Computed properties of NaBiNb2O6 (P4mm)

NaBiNb2O6 was derived from NaBiTi2O6 (Cmm2) by replacing Ti by Zr, then replacing Zr by Nb.

PBE: plane-wave DFT (VASP), gave the structure
MACE-MPA-0: machine-learned potential, relaxed for itself

Computing times, on virtual CPUs of a shared server
Method | k-points | One run
PBE (VASP) | 5×5×7 | 3.3 min on 1 CPU
MACE-MPA-0 | n/a | under 1 s on 1 CPU
One run is the wall time to compute the 10-atom cell from scratch, at fixed geometry with those k-points, plus any analysis of its bands, orbitals and charges, which differs between methods.

A machine-learned potential finds that this structure, once disturbed, distorts and gains at least 41 meV per atom. The density of states is a broadened average over interpolated bands, and can be 20% or more from the value at the Fermi level itself.

Tetragonal, P4mm (No. 99), with a = 5.767 Å, c = 4.028 Å
O 2c (0, 1/2, 0.465), 4d (0.256, 0.256, 0.954)
Na 1a (0, 0, 0.520)
Nb 2c (0, 1/2, 0.973)
Bi 1b (1/2, 1/2, 0.606)

Property | Method and value
Formation energy (eV/atom) | PBE gives −2.091, MACE-MPA-0 gives −2.182
Volume per atom (Å³) | PBE gives 13.40, MACE-MPA-0 gives 13.54
Density of states at E_F (states/eV per atom) | PBE gives 0.44

It has no band gap in PBE, and the states at the Fermi level are mainly Nb d.

At 0 K, MACE-MPA-0 finds almost no stiffness against one strain.